Relaxed structures: Ni3Si

Films of Ni3Si with (111) faces were cut to different thicknesses. Each has the bulk's composition, and bare surfaces. The in-plane lattice was held at the bulk's, and all atoms relaxed.

The (111) surface of Ni3Si (Pm-3m), 4.0 Å film, relaxed in PBE (VASP):
8
Lattice="4.9574 0 0 -2.4787 4.2932 0 0 0 15.0239" pbc="T T F"
Ni 0 1.444 6.518
Si 2.479 1.431 6.549
Ni -1.228 3.571 6.518
Ni 1.228 3.571 6.518
Ni 1.25 0.722 8.506
Ni 3.707 0.722 8.506
Ni 2.479 2.85 8.506
Si 0 2.862 8.475

The (111) surface of Ni3Si (Pm-3m), 6.1 Å film, relaxed in PBE (VASP):
12
Lattice="4.9574 0 0 -2.4787 4.2932 0 0 0 17.0477" pbc="T T F"
Ni 0 1.441 6.524
Si 2.479 1.431 6.532
Ni -1.23 3.573 6.524
Ni 1.23 3.573 6.524
Ni 1.239 0.716 8.524
Ni 3.718 0.716 8.524
Si 0 2.862 8.524
Ni 2.479 2.862 8.524
Si 0 0 10.516
Ni -1.23 2.152 10.524
Ni 1.23 2.152 10.524
Ni 0 4.283 10.524

The (111) surface of Ni3Si (Pm-3m), 8.1 Å film, relaxed in PBE (VASP):
16
Lattice="4.9574 0 0 -2.4787 4.2932 0 0 0 19.0716" pbc="T T F"
Ni 0 1.445 6.515
Si 2.479 1.431 6.54
Ni -1.228 3.571 6.515
Ni 1.228 3.571 6.515
Ni 1.234 0.712 8.53
Ni 3.723 0.712 8.53
Si 0 2.862 8.497
Ni 2.479 2.868 8.53
Ni -1.234 2.15 10.541
Ni 1.234 2.15 10.541
Ni 0 4.287 10.541
Si 0 0 10.575
Si 2.479 1.431 12.531
Ni 0 1.418 12.557
Ni -1.251 3.584 12.557
Ni 1.251 3.584 12.557

The (111) surface of Ni3Si (Pm-3m), 10.1 Å film, relaxed in PBE (VASP):
20
Lattice="4.9574 0 0 -2.4787 4.2932 0 0 0 21.0954" pbc="T T F"
Ni 0 1.443 6.517
Si 2.479 1.431 6.53
Ni -1.229 3.572 6.517
Ni 1.229 3.572 6.517
Ni 1.237 0.714 8.527
Ni 3.72 0.714 8.527
Si 0 2.862 8.509
Ni 2.479 2.864 8.527
Si 0 0 10.548
Ni 2.479 0 10.548
Ni -1.239 2.147 10.548
Ni 1.239 2.147 10.548
Ni 0 1.429 12.568
Si 2.479 1.431 12.587
Ni -1.241 3.579 12.568
Ni 1.241 3.579 12.568
Ni 1.249 0.721 14.578
Ni 3.708 0.721 14.578
Si 0 2.862 14.565
Ni 2.479 2.85 14.578
